Relaxed structures: SrN6

In SrN6, every N atom was replaced by P or As. Each began in the structure of SrN6, and the atoms and the lattice relaxed within its symmetry.

SrN6 (Fddd), relaxed in r2SCAN (VASP):
{"group": "Fddd", "origin": 2, "cell": {"a": 6.121, "b": 11.589, "c": 11.761}, "sites": [["N", "16g", 0.125, 0.125, 0.0002], ["N", "32h", 0.0205, 0.3086, 0.4985], ["Sr", "8b", 0.125, 0.125, 0.625]]}

SrN6 (Fddd), relaxed in PBEsol (VASP):
{"group": "Fddd", "origin": 2, "cell": {"a": 6.104, "b": 11.507, "c": 11.703}, "sites": [["N", "16g", 0.125, 0.125, 0.2501], ["N", "32h", 0.0233, 0.3092, 0.4989], ["Sr", "8b", 0.125, 0.125, 0.625]]}

SrN6 (Fddd), relaxed in SCAN+rVV10 (VASP):
{"group": "Fddd", "origin": 2, "cell": {"a": 6.094, "b": 11.545, "c": 11.563}, "sites": [["N", "16g", 0.125, 0.125, 0.0004], ["N", "32h", 0.0199, 0.3079, 0.498], ["Sr", "8b", 0.125, 0.125, 0.625]]}

SrN6 (Fddd), relaxed in PBEsol+D3(BJ) (SIESTA):
{"group": "Fddd", "origin": 2, "cell": {"a": 6.057, "b": 11.365, "c": 11.528}, "sites": [["N", "16f", 0.125, 0.2504, 0.625], ["N", "32h", 0.0247, 0.2515, 0.9434], ["Sr", "8a", 0.125, 0.125, 0.125]]}

SrP6 (Fddd), unstable to distortion according to a learned potential, relaxed in PBEsol (VASP):
{"group": "Fddd", "origin": 2, "cell": {"a": 5.022, "b": 11.709, "c": 19.098}, "sites": [["P", "16g", 0.125, 0.125, 0.2774], ["P", "32h", 0.0478, 0.024, 0.7797], ["Sr", "8b", 0.125, 0.125, 0.625]]}

SrP6 (Fddd), unstable to distortion according to a learned potential, relaxed in SCAN+rVV10 (VASP):
{"group": "Fddd", "origin": 2, "cell": {"a": 5.071, "b": 11.718, "c": 20.064}, "sites": [["P", "16g", 0.125, 0.125, 0.2815], ["P", "32h", 0.051, 0.0111, 0.7783], ["Sr", "8b", 0.125, 0.125, 0.625]]}

SrP6 (Fddd), unstable to distortion according to a learned potential, relaxed in PBEsol+D3(BJ) (SIESTA):
{"group": "Fddd", "origin": 2, "cell": {"a": 5.027, "b": 11.512, "c": 18.294}, "sites": [["P", "16g", 0.125, 0.125, 0.2824], ["P", "32h", 0.0456, 0.0244, 0.7822], ["Sr", "8b", 0.125, 0.125, 0.625]]}
